Relaxed structures: CaB2H8

One point defect at a time was put into CaB2H8: Ca vacancy; H interstitial; Li interstitial. The perfect cell has 44 atoms. Its lattice was held, and the atoms relaxed.

CaB2H8 (P42/m), relaxed in PBEsol (GPAW):
{"group": "P4_2/m", "cell": {"a": 6.537, "c": 4.302}, "sites": [["B", "4j", 0.1876, 0.2716, 0], ["Ca", "2d", 0, 0.5, 0.5], ["H", "4j", 0.0124, 0.3374, 0], ["H", "4j", 0.086, 0.8362, 0.5], ["H", "8k", 0.2835, 0.3283, 0.2317]]}

CaB2H8 (P42/m), relaxed in vdW-DF3-opt2 (Quantum ESPRESSO):
{"group": "P4_2/m", "cell": {"a": 6.589, "c": 4.345}, "sites": [["B", "4j", 0.1858, 0.2749, 0], ["Ca", "2d", 0, 0.5, 0.5], ["H", "4j", 0.0106, 0.3358, 0], ["H", "4j", 0.0901, 0.8316, 0.5], ["H", "8k", 0.2788, 0.3343, 0.2292]]}

CaB2H8 (P42/m), relaxed in r2SCAN (VASP):
{"group": "P4_2/m", "cell": {"a": 6.635, "c": 4.371}, "sites": [["B", "4j", 0.186, 0.2753, 0], ["Ca", "2d", 0, 0.5, 0.5], ["H", "4j", 0.0133, 0.3357, 0], ["H", "4j", 0.0932, 0.8309, 0.5], ["H", "8k", 0.2775, 0.3337, 0.2261]]}

A neutral Ca vacancy in CaB2H8 (P42/m), 44-atom cell, spin-polarized, relaxed in PBEsol (GPAW):
{"group": "C2/m", "cell": {"a": 13.074, "b": 8.604, "c": 9.244, "beta": 135.0}, "sites": [["B", "4i", 0.0056, 0, 0.8084], ["B", "4i", 0.0518, 0.5, 0.8514], ["B", "8j", 0.1958, 0.2549, 0.6649], ["Ca", "2d", 0, 0.5, 0.5], ["Ca", "4g", 0, 0.2495, 0], ["H", "4i", 0.0754, 0, 0.7669], ["H", "4i", 0.0895, 0, 0.9975], ["H", "4i", 0.1116, 0.5, 0.0301], ["H", "4i", 0.1496, 0.5, 0.8598], ["H", "8j", 0.0256, 0.3852, 0.243], ["H", "8j", 0.0584, 0.2012, 0.5562], ["H", "8j", 0.076, 0.1141, 0.2694], ["H", "8j", 0.1741, 0.3606, 0.558], ["H", "8j", 0.2358, 0.2914, 0.8261], ["H", "8j", 0.2473, 0.3565, 0.3355]]}

A neutral Ca vacancy in CaB2H8 (P42/m), 44-atom cell, spin-polarized, relaxed in r2SCAN (VASP):
{"group": "C2/m", "cell": {"a": 13.27, "b": 8.742, "c": 9.383, "beta": 135.0}, "sites": [["B", "4i", 0.0138, 0, 0.819], ["B", "4i", 0.0468, 0.5, 0.8442], ["B", "8j", 0.1949, 0.2493, 0.6701], ["Ca", "2d", 0, 0.5, 0.5], ["Ca", "4g", 0, 0.2495, 0], ["H", "4i", 0.0843, 0, 0.7824], ["H", "4i", 0.093, 0, 0.0033], ["H", "4i", 0.1055, 0.5, 0.0189], ["H", "4i", 0.1416, 0.5, 0.8507], ["H", "8j", 0.0288, 0.3876, 0.2466], ["H", "8j", 0.0543, 0.2021, 0.5515], ["H", "8j", 0.0658, 0.1115, 0.2579], ["H", "8j", 0.1798, 0.3617, 0.5813], ["H", "8j", 0.2345, 0.2711, 0.8304], ["H", "8j", 0.2459, 0.1443, 0.6562]]}

A neutral H interstitial in CaB2H8 (P42/m), 44-atom cell, relaxed in PBEsol (GPAW):
45
Lattice="6.5368 0 4.3018 0 6.5368 4.3018 -6.5368 0 4.3018" pbc="T T T"
H 1.221 0.601 1.777
B 1.287 1.787 2.077
H 0.116 2.149 2.073
Ca 3.385 0.015 2.243
H 1.777 1.945 3.193
H -2.251 1.994 3.365
H 3.816 1.741 3.658
H -0.702 0.907 4.097
B 4.786 1.27 4.242
H 2.231 0.047 4.305
H -2.534 0.207 4.274
B -1.871 1.235 4.26
Ca -0.098 3.173 4.268
H 4.668 0.041 4.435
H 0.677 5.218 4.937
H 2.677 4.98 5.119
H -2.005 1.836 5.329
H 4.871 1.84 5.327
H -1.775 4.83 5.44
H -4.562 2.415 5.571
H 0.781 1.449 5.721
H 2.652 2.235 5.796
B 1.553 2.181 6.339
Ca 3.35 0.083 6.353
H 1.171 3.348 6.369
H -0.982 3.399 6.377
H -2.969 4.257 6.725
B -1.721 4.352 6.688
H -1.181 5.324 7.216
H 4.743 4.517 7.392
H 1.659 1.741 7.485
H 2.421 4.747 7.732
H -1.971 3.672 7.835
H -0.735 1.343 7.861
H -4.715 4.206 7.865
H -4.721 6.221 8.019
H 0.649 5.533 8.319
Ca 0.153 3.324 8.608
B -4.785 5.162 8.635
B 1.84 5.423 8.581
H -1.673 4.331 9.715
H 1.999 4.871 9.672
H -0.948 6.008 10.601
B -1.1 4.797 10.707
H 0.041 4.371 10.829

A neutral Li interstitial in CaB2H8 (P42/m), 44-atom cell, relaxed in PBEsol (GPAW):
{"group": "I-4", "cell": {"a": 9.244, "c": 8.604}, "sites": [["B", "8g", 0.04, 0.7598, 0.1214], ["B", "8g", 0.0483, 0.7201, 0.6174], ["Ca", "8g", 0.2319, 0.2433, 0.6317], ["H", "8g", 0.018, 0.7916, 0.9835], ["H", "8g", 0.0201, 0.8032, 0.5085], ["H", "8g", 0.0353, 0.3828, 0.6171], ["H", "8g", 0.036, 0.7899, 0.7393], ["H", "8g", 0.0394, 0.8676, 0.2061], ["H", "8g", 0.0433, 0.3332, 0.1673], ["H", "8g", 0.1569, 0.6956, 0.1256], ["H", "8g", 0.1647, 0.3327, 0.894], ["Li", "2a", 0, 0, 0]]}

A neutral Li interstitial in CaB2H8 (P42/m), 44-atom cell, relaxed in vdW-DF3-opt2 (Quantum ESPRESSO):
{"group": "I-4", "cell": {"a": 9.318, "c": 8.689}, "sites": [["B", "8g", 0.041, 0.7575, 0.1217], ["B", "8g", 0.0501, 0.7197, 0.617], ["Ca", "8g", 0.2303, 0.2434, 0.6315], ["H", "8g", 0.0247, 0.804, 0.5102], ["H", "8g", 0.0284, 0.7978, 0.9864], ["H", "8g", 0.0343, 0.381, 0.6139], ["H", "8g", 0.0366, 0.86, 0.2114], ["H", "8g", 0.0376, 0.7875, 0.7383], ["H", "8g", 0.0462, 0.3353, 0.153], ["H", "8g", 0.1558, 0.6926, 0.1297], ["H", "8g", 0.1646, 0.3321, 0.8937], ["Li", "2a", 0, 0, 0]]}

A neutral Li interstitial in CaB2H8 (P42/m), 44-atom cell, relaxed in r2SCAN (VASP):
{"group": "I-4", "cell": {"a": 9.383, "c": 8.742}, "sites": [["B", "8g", 0.0415, 0.7614, 0.1214], ["B", "8g", 0.0504, 0.7194, 0.616], ["Ca", "8g", 0.23, 0.2438, 0.6319], ["H", "8g", 0.0247, 0.802, 0.5103], ["H", "8g", 0.027, 0.7979, 0.9871], ["H", "8g", 0.0334, 0.3793, 0.6144], ["H", "8g", 0.0392, 0.7866, 0.7356], ["H", "8g", 0.0399, 0.8647, 0.2068], ["H", "8g", 0.045, 0.3279, 0.1575], ["H", "8g", 0.1544, 0.6967, 0.1288], ["H", "8g", 0.1647, 0.3338, 0.8952], ["Li", "2a", 0, 0, 0]]}
